Hf2Nb3WN6 (Amm2)

Hf2Nb3WN6 was built from Hf2Nb3MoN6 (Amm2; itself made from NbN by substitution) by replacing Mo by W.

How was it computed?
r2SCAN: meta-GGA DFT (our DFT code), gave the structure
HSE06: hybrid DFT (our DFT code), relaxed for itself
SevenNet-0: machine-learned potential, relaxed for itself

Computing times, on virtual CPUs of a shared AMD EPYC server
Method | k-points | One run
r2SCAN (our DFT code) | 10×6×10 | 3.2 min on 1 CPU
r2SCAN (VASP) | 10×6×10 | not given
MS-B86bl (VASP) | 10×6×10 | not given
HSE06 (our DFT code) | 10×6×10 | 1.7 min on 12 CPUs
SevenNet-0 | n/a | under 1 s on 1 CPU
One run is the wall time to compute the 12-atom cell from scratch, at fixed geometry with those k-points, plus any analysis of its bands, orbitals and charges, which differs between methods.

HSE06 tends to make a metal's bands too wide and its moments too large, so a GGA is often nearer to measurement. The density of states is a broadened average over interpolated bands, and can be 20% or more from the value at the Fermi level itself.

What does the calculation predict?
Property | Method and value
Formation energy (eV/atom) | r2SCAN gives −1.270, HSE06 gives −1.185, SevenNet-0 gives −1.094
Volume per atom (Å³) | r2SCAN gives 10.85, HSE06 gives 10.71, SevenNet-0 gives 11.06
Bulk modulus (GPa) | SevenNet-0 gives 296
Density of states within 0.4 eV of E_F (states/eV per atom) | r2SCAN gives 0.30, HSE06 gives 0.24

It has no band gap in r2SCAN, and the states at the Fermi level are mainly Hf d and Nb d. It has none in HSE06 either.

What is known of its stability?
At 0 K, SevenNet-0 finds it unstable, with imaginary vibration in a supercell of 48 atoms (down to 55i cm⁻¹).

Where are the atoms?
The crystal is orthorhombic, Amm2 (No. 38), with a = 5.600 Å, b = 2.994 Å, c = 15.534 Å. Its sites are N 4c (0.264, 0, 0.0015), 4c (0.261, 0, 0.6636), 4c (0.257, 0, 0.3345); Nb 2b (1/2, 0, 0.2207), 2a (0, 0, 0.4451), 2b (1/2, 0, 0.8899); W 2b (1/2, 0, 0.5555); Hf 2a (0, 0, 0.1091), 2a (0, 0, 0.7804).